Computed properties of Mn2CoNi (C2/m)

This crystal was built from MnCo (Pmma) by replacing 50% of the Co by Ni in an ordered pattern.

Structure relaxed by PBEsol in a DFT program. Relaxed separately: the hybrid HSE06 and the machine-learned potential MACE-MPA-0.

Computing times, on virtual CPUs of a shared AMD EPYC server
Method | k-points | One run
PBEsol | 10×10×10 | 91 s on 1 CPU
r2SCAN | 10×10×10 | 98 s on 1 CPU
HSE06 | 8×8×8 | 1.7 min on 8 CPUs
MACE-MPA-0 | n/a | under 1 s on 1 CPU
One run is the wall time to compute the 8-atom cell from scratch, at fixed geometry with those k-points, plus any analysis of its bands, orbitals and charges, which differs between methods.

The properties listed below are for a state with no moment on Co, Mn or Ni. Bulk Mn2CoNi was computed without spin, since parallel spins gain little or nothing in it. At its relaxed geometry under PBEsol, an antiparallel start keeps its moments and ends about 15 meV per magnetic atom lower, which may be the k-mesh's error, so whether it is magnetic is left open. The formation energy's elemental references include antiferromagnetic fcc Mn. HSE06 tends to make a metal's bands too wide and its moments too large, so a GGA is often nearer to measurement. The density of states is a broadened average over interpolated bands, and can be 20% or more from the value at the Fermi level itself.

Formation energy (eV/atom): PBEsol gives −0.026, MACE-MPA-0 gives −0.019
Volume per atom (Å³): PBEsol gives 10.13, HSE06 gives 10.06, MACE-MPA-0 gives 11.56
Bulk modulus (GPa): MACE-MPA-0 gives 64
Density of states within 0.4 eV of E_F (states/eV per atom): PBEsol gives 1.36, HSE06 gives 0.58

It has no band gap in PBEsol, and the states at the Fermi level are mainly Mn d and Co d. It has none in HSE06 either. r2SCAN in a DFT program disagrees on the bulk modulus, giving 292 GPa. The force field MEAM disagrees on the bulk modulus, giving 165 GPa.

At 0 K, r2SCAN in a DFT program finds no imaginary vibration at the zone centre. Its PBEsol energy of mixing from MnCo and MnNi in the Pmma structure is +14 meV/atom.

The crystal is monoclinic (C2/m). Its primitive cell in extended XYZ format, in Å:
8
Lattice="-3.9123 2.4066 -0.0057 3.9123 2.4066 0.0057 -0.0063 -2.4066 -4.3022" pbc="T T T"
Mn -0.983 0.008 -3.629
Mn 2.93 -0.008 -3.623
Mn 0.976 2.415 -0.674
Mn -2.936 2.399 -0.679
Ni -0.96 1.203 -1.471
Ni -2.959 1.203 -2.837
Co 2.914 1.203 -1.45
Co 0.992 1.203 -2.847